Computed properties of SnGe3Pb10 (R3m)

This crystal was built from SnGe3Si10 (R3m; itself made from Si by substitution) by replacing Si by Pb.

r2SCAN: meta-GGA DFT (VASP), gave the structure
HSE06: hybrid DFT (VASP), at the r2SCAN geometry
PBEsol: plane-wave DFT (VASP), relaxed for itself
PET-MAD-S 1.6: machine-learned potential, relaxed for itself

Computing times, on virtual CPUs of a shared Intel Xeon server
Method | k-points | One run
r2SCAN (VASP) | 7×7×7 | 8.2 min on 16 CPUs
PBEsol (VASP) | 7×7×7 | 4 min on 16 CPUs
HSE06 (VASP) | 6×6×6 | 4.4 h on 16 CPUs
PET-MAD-S 1.6 | n/a | under 1 s on 1 CPU
One run is the wall time to compute the 14-atom cell from scratch, at fixed geometry with those k-points, plus any analysis of its bands, orbitals and charges, which differs between methods. HSE06 (VASP) takes its exact exchange from every second k-point along each axis.

A machine-learned potential finds that this structure, once disturbed, distorts and gains at least 142 meV per atom. HSE06 tends to make a metal's bands too wide and its moments too large, so a GGA is often nearer to measurement. The density of states is a broadened average over interpolated bands, and can be 20% or more from the value at the Fermi level itself.

The crystal is trigonal (R3m). Its primitive cell in POSCAR format:
SnGe3Pb10
1.0
-2.3342 4.0429 0
2.3342 4.0429 0
-2.3342 -1.3476 -27.4675
Pb Ge Sn
10 3 1
Direct
0.9645 0.0711 0.1066
0.2461 0.5078 0.2617
0.9279 0.1443 0.2164
0.5362 0.9276 0.3915
0.1096 0.7808 0.6711
0.791 0.418 0.627
0.3921 0.2158 0.8238
0.0735 0.853 0.7795
0.6744 0.6512 0.9767
0.3559 0.2882 0.9323
0.6412 0.7175 0.0763
0.213 0.5741 0.3611
0.8244 0.3511 0.5267
0.5002 0.9995 0.4993

Method | Formation energy (eV/atom) | Volume per atom (Å³) | Density of states within 0.4 eV of E_F (states/eV per atom)
r2SCAN | 0.212 | 37.03 | 0.26
HSE06 | n/a | n/a | 0.21
PBEsol | 0.304 | 36.42 | 0.29
PET-MAD-S 1.6 | 0.213 | 36.77 | n/a

It has no band gap in r2SCAN, and the states at the Fermi level are mainly Pb p. It has none in HSE06 either.

At 0 K, PET-MAD-S 1.6 finds a vibration that is very soft or unstable. In r2SCAN it is unstable against its elements.